Relaxed structures: PdSe2

Films of PdSe2 with (001) faces were cut to different thicknesses. Each has the bulk's composition, and bare surfaces. The in-plane lattice was held at the bulk's, and all atoms relaxed.

The (001) surface of PdSe2 (Pa-3), 6.2 Å film, relaxed in PBEsol (VASP):
12
Lattice="6.1526 0 0 0 6.1514 0 0 0 17.5339" pbc="T T F"
Se 3.842 0.771 6.45
Se 0.766 2.305 6.45
Pd 6.127 0.036 7.197
Pd 3.051 3.039 7.197
Se 5.412 3.788 7.669
Se 2.336 5.439 7.669
Se 5.412 0.712 9.865
Se 2.336 2.364 9.865
Pd 6.127 3.112 10.337
Pd 3.051 6.115 10.337
Se 3.842 3.847 11.084
Se 0.766 5.38 11.084

The (001) surface of PdSe2 (Pa-3), 9.3 Å film, relaxed in PBEsol (VASP):
18
Lattice="6.1526 0 0 0 6.1514 0 0 0 20.6446" pbc="T T F"
Se 3.956 0.748 6.469
Se 0.879 2.328 6.469
Pd 0.102 0.046 7.234
Pd 3.178 3.03 7.234
Se 5.556 3.77 7.74
Se 2.48 5.457 7.74
Se 5.446 0.713 9.671
Se 2.37 2.363 9.671
Pd 3.076 0 10.322
Pd 0 3.076 10.322
Se 3.783 3.789 10.973
Se 0.706 5.438 10.973
Se 3.673 0.694 12.904
Se 0.596 2.382 12.904
Pd 2.974 3.122 13.41
Pd 6.051 6.105 13.41
Se 5.273 3.824 14.175
Se 2.197 5.403 14.175

The (001) surface of PdSe2 (Pa-3), 12.4 Å film, relaxed in PBEsol (VASP):
24
Lattice="6.1526 0 0 0 6.1514 0 0 0 23.7553" pbc="T T F"
Se 3.907 0.758 6.466
Se 0.831 2.318 6.466
Pd 0.048 0.051 7.253
Pd 3.124 3.024 7.253
Se 5.496 3.775 7.727
Se 2.42 5.452 7.727
Se 5.38 0.687 9.667
Se 2.304 2.389 9.667
Pd 6.067 3.081 10.29
Pd 2.991 6.146 10.29
Se 3.712 3.789 11.031
Se 0.636 5.438 11.031
Se 3.712 0.714 12.724
Se 0.636 2.362 12.724
Pd 6.067 0.006 13.465
Pd 2.991 3.07 13.465
Se 5.38 3.763 14.088
Se 2.304 5.465 14.088
Se 5.496 0.699 16.028
Se 2.42 2.377 16.028
Pd 0.048 3.127 16.503
Pd 3.124 6.1 16.503
Se 3.907 3.834 17.29
Se 0.831 5.394 17.29
